Relaxed structures: TiRuRhZn

Films of TiRuRhZn with (110) faces were cut to different thicknesses. Each has the bulk's composition, and bare surfaces. The in-plane lattice was held at the bulk's, and all atoms relaxed.

TiRuRhZn (P4mm), relaxed in r2SCAN+SOC:
{"group": "P4mm", "cell": {"a": 3.057, "c": 5.945}, "sites": [["Rh", "1b", 0.5, 0.5, 0.7375], ["Ru", "1b", 0.5, 0.5, 0.2398], ["Ti", "1a", 0, 0, 0.9992], ["Zn", "1a", 0, 0, 0.4904]]}

The (110) surface of TiRuRhZn (P4mm), 4.3 Å film, relaxed in r2SCAN:
8
Lattice="5.9456 0 0 0 4.3228 0 0 0 15.1513" pbc="T T F"
Zn 3.019 2.161 6.316
Ti 0.022 2.161 6.517
Rh 1.549 0 6.659
Ru 4.525 0 6.671
Rh 1.549 2.161 8.492
Ru 4.525 2.161 8.48
Ti 0.022 0 8.635
Zn 3.019 0 8.835

The (110) surface of TiRuRhZn (P4mm), 4.3 Å film, relaxed in PBEsol:
8
Lattice="5.9081 0 0 0 4.3026 0 0 0 15.1513" pbc="T T F"
Zn 2.988 2.151 6.273
Ti 0.034 2.151 6.48
Rh 1.54 0 6.681
Ru 4.496 0 6.727
Ru 4.496 2.151 8.424
Rh 1.54 2.151 8.47
Ti 0.034 0 8.671
Zn 2.988 0 8.878

The (110) surface of TiRuRhZn (P4mm), 4.3 Å film, relaxed in r2SCAN+SOC:
8
Lattice="5.9451 0 0 0 4.3239 0 0 0 15.1513" pbc="T T F"
Zn 3.016 2.162 6.308
Ti 0.025 2.162 6.512
Rh 1.551 0 6.661
Ru 4.523 0 6.68
Rh 1.551 2.162 8.491
Ru 4.523 2.162 8.471
Ti 0.025 0 8.639
Zn 3.016 0 8.843

The (110) surface of TiRuRhZn (P4mm), 6.5 Å film, relaxed in r2SCAN:
12
Lattice="5.9456 0 0 0 4.3228 0 0 0 17.3025" pbc="T T F"
Zn 3.019 2.161 6.347
Rh 1.552 0 6.611
Ru 4.506 0 6.587
Ti 0.014 2.161 6.573
Ti 0.024 0 8.651
Zn 3.035 0 8.651
Rh 1.571 2.161 8.651
Ru 4.534 2.161 8.651
Rh 1.552 0 10.691
Ru 4.506 0 10.716
Ti 0.014 2.161 10.73
Zn 3.019 2.161 10.955

The (110) surface of TiRuRhZn (P4mm), 6.5 Å film, relaxed in PBEsol:
12
Lattice="5.9081 0 0 0 4.3026 0 0 0 17.3025" pbc="T T F"
Zn 3.001 2.151 6.338
Rh 1.544 0 6.622
Ru 4.481 0 6.602
Ti 0.014 2.151 6.58
Ti 0.023 0 8.651
Zn 3.013 0 8.651
Rh 1.561 2.151 8.651
Ru 4.498 2.151 8.651
Rh 1.544 0 10.681
Ru 4.481 0 10.7
Ti 0.014 2.151 10.722
Zn 3.001 2.151 10.965

The (110) surface of TiRuRhZn (P4mm), 6.5 Å film, relaxed in r2SCAN+SOC:
12
Lattice="5.9451 0 0 0 4.3239 0 0 0 17.3025" pbc="T T F"
Zn 3.019 2.162 6.349
Rh 1.552 0 6.61
Ru 4.505 0 6.587
Ti 0.013 2.162 6.57
Ti 0.026 0 8.651
Zn 3.035 0 8.651
Rh 1.57 2.162 8.651
Ru 4.534 2.162 8.651
Rh 1.552 0 10.692
Ru 4.505 0 10.715
Ti 0.013 2.162 10.732
Zn 3.019 2.162 10.954

The (110) surface of TiRuRhZn (P4mm), 8.6 Å film, relaxed in r2SCAN:
16
Lattice="5.9456 0 0 0 4.3228 0 0 0 19.4538" pbc="T T F"
Zn 3.017 2.161 6.392
Ti 0.014 2.161 6.542
Rh 1.563 0 6.621
Ru 4.508 0 6.58
Ti 0.012 0 8.621
Rh 1.549 2.161 8.635
Ru 4.533 2.161 8.642
Zn 3.034 0 8.685
Rh 1.549 0 10.819
Ru 4.533 0 10.812
Ti 0.012 2.161 10.832
Zn 3.034 2.161 10.768
Rh 1.563 2.161 12.832
Ti 0.014 0 12.911
Ru 4.508 2.161 12.873
Zn 3.017 0 13.062

The (110) surface of TiRuRhZn (P4mm), 8.6 Å film, relaxed in PBEsol:
16
Lattice="5.9081 0 0 0 4.3026 0 0 0 19.4538" pbc="T T F"
Zn 3.001 2.151 6.381
Ti 0.015 2.151 6.548
Rh 1.557 0 6.64
Ru 4.482 0 6.606
Ti 0.011 0 8.63
Rh 1.538 2.151 8.629
Ru 4.5 2.151 8.64
Zn 3.01 0 8.7
Rh 1.538 0 10.825
Ru 4.5 0 10.814
Ti 0.011 2.151 10.824
Zn 3.01 2.151 10.754
Rh 1.557 2.151 12.814
Ru 4.482 2.151 12.848
Ti 0.015 0 12.905
Zn 3.001 0 13.073

The (110) surface of TiRuRhZn (P4mm), 8.6 Å film, relaxed in r2SCAN+SOC:
16
Lattice="5.9451 0 0 0 4.3239 0 0 0 19.4538" pbc="T T F"
Zn 3.017 2.162 6.39
Ti 0.015 2.162 6.54
Rh 1.564 0 6.621
Ru 4.506 0 6.58
Ti 0.012 0 8.622
Rh 1.549 2.162 8.634
Ru 4.533 2.162 8.64
Zn 3.034 0 8.687
Rh 1.549 0 10.82
Ru 4.533 0 10.814
Ti 0.012 2.162 10.832
Zn 3.034 2.162 10.767
Rh 1.564 2.162 12.833
Ti 0.015 0 12.914
Ru 4.506 2.162 12.874
Zn 3.017 0 13.063
